Relaxed structures: SiO2

In SiO2, every O atom was replaced by S or Se. Each began in the structure of SiO2, and the atoms and the lattice relaxed within its symmetry.

SiO2 (P42/mnm), relaxed in PBE+D3(BJ) (VASP):
{"group": "P4_2/mnm", "cell": {"a": 4.201, "c": 2.685}, "sites": [["O", "4f", 0.194, 0.806, 0.5], ["Si", "2a", 0, 0, 0]]}

SiO2 (P42/mnm), relaxed in optB88-vdW (CP2K):
{"group": "P4_2/mnm", "cell": {"a": 4.211, "c": 2.687}, "sites": [["O", "4f", 0.1937, 0.8063, 0.5], ["Si", "2a", 0, 0, 0]]}

SiS2 (P42/mnm), unstable to distortion according to a learned potential, relaxed in LDA (GPAW):
{"group": "P4_2/mnm", "cell": {"a": 5.503, "c": 3.327}, "sites": [["S", "4f", 0.1906, 0.8094, 0.5], ["Si", "2a", 0, 0, 0]]}

SiS2 (P42/mnm), unstable to distortion according to a learned potential, relaxed in PBE+D3(BJ) (VASP):
{"group": "P4_2/mnm", "cell": {"a": 5.538, "c": 3.329}, "sites": [["S", "4f", 0.1899, 0.8101, 0.5], ["Si", "2a", 0, 0, 0]]}

SiS2 (P42/mnm), unstable to distortion according to a learned potential, relaxed in optB88-vdW (CP2K):
{"group": "P4_2/mnm", "cell": {"a": 5.723, "c": 3.311}, "sites": [["S", "4f", 0.1856, 0.8144, 0.5], ["Si", "2a", 0, 0, 0]]}

SiSe2 (P42/mnm), unstable to distortion according to a learned potential, relaxed in LDA (GPAW):
{"group": "P4_2/mnm", "cell": {"a": 5.855, "c": 3.578}, "sites": [["Se", "4f", 0.1937, 0.8063, 0.5], ["Si", "2a", 0, 0, 0]]}

SiSe2 (P42/mnm), unstable to distortion according to a learned potential, relaxed in PBE+D3(BJ) (VASP):
{"group": "P4_2/mnm", "cell": {"a": 5.9, "c": 3.599}, "sites": [["Se", "4f", 0.1933, 0.8067, 0.5], ["Si", "2a", 0, 0, 0]]}

SiSe2 (P42/mnm), unstable to distortion according to a learned potential, relaxed in optB88-vdW (CP2K):
{"group": "P4_2/mnm", "cell": {"a": 6.139, "c": 3.577}, "sites": [["Se", "4f", 0.1886, 0.8114, 0.5], ["Si", "2a", 0, 0, 0]]}
